Relaxed structures: Sc4PdNi2Cu

In Sc4PdNi2Cu, one Pd atom in 4 was replaced by Zn or Cd. All runs used one cell of 32 atoms, in which the atoms and the lattice relaxed.

Zn substituting for Pd in Sc4PdNi2Cu (R-3m), 1 in 4, relaxed in r2SCAN:
{"group": "R-3m", "cell": {"a": 9.075, "c": 22.246}, "sites": [["Cu", "3b", 0, 0, 0.5], ["Cu", "9d", 0, 0.5, 0.5], ["Ni", "6c", 0, 0, 0.2501], ["Ni", "18h", 0.0011, 0.5005, 0.7488], ["Pd", "9e", 0, 0.5, 0], ["Sc", "6c", 0, 0, 0.1263], ["Sc", "6c", 0, 0, 0.3767], ["Sc", "18h", 0.0007, 0.5003, 0.1265], ["Sc", "18h", 0.0009, 0.5005, 0.3764], ["Zn", "3a", 0, 0, 0]]}

Zn substituting for Pd in Sc4PdNi2Cu (R-3m), 1 in 4, relaxed in PBEsol:
{"group": "R-3m", "cell": {"a": 9.003, "c": 22.065}, "sites": [["Cu", "3b", 0, 0, 0.5], ["Cu", "9d", 0, 0.5, 0.5], ["Ni", "6c", 0, 0, 0.2502], ["Ni", "18h", 0.0011, 0.5006, 0.7488], ["Pd", "9e", 0, 0.5, 0], ["Sc", "6c", 0, 0, 0.1263], ["Sc", "6c", 0, 0, 0.3766], ["Sc", "18h", 0.0006, 0.5003, 0.1264], ["Sc", "18h", 0.001, 0.5005, 0.3764], ["Zn", "3a", 0, 0, 0]]}

Cd substituting for Pd in Sc4PdNi2Cu (R-3m), 1 in 4, relaxed in r2SCAN:
{"group": "R-3m", "cell": {"a": 9.112, "c": 22.348}, "sites": [["Cd", "3a", 0, 0, 0], ["Cu", "3b", 0, 0, 0.5], ["Cu", "9d", 0, 0.5, 0.5], ["Ni", "6c", 0, 0, 0.2497], ["Ni", "18h", 0.0008, 0.5004, 0.7488], ["Pd", "9e", 0, 0.5, 0], ["Sc", "6c", 0, 0, 0.1292], ["Sc", "6c", 0, 0, 0.3774], ["Sc", "18h", 0.0026, 0.5013, 0.1268], ["Sc", "18h", 0.009, 0.5045, 0.3775]]}

Cd substituting for Pd in Sc4PdNi2Cu (R-3m), 1 in 4, relaxed in PBEsol:
{"group": "R-3m", "cell": {"a": 9.039, "c": 22.162}, "sites": [["Cd", "3a", 0, 0, 0], ["Cu", "3b", 0, 0, 0.5], ["Cu", "9d", 0, 0.5, 0.5], ["Ni", "6c", 0, 0, 0.2498], ["Ni", "18h", 0.0009, 0.5005, 0.7488], ["Pd", "9e", 0, 0.5, 0], ["Sc", "6c", 0, 0, 0.1291], ["Sc", "6c", 0, 0, 0.3773], ["Sc", "18h", 0.0025, 0.5013, 0.1267], ["Sc", "18h", 0.0088, 0.5044, 0.3774]]}
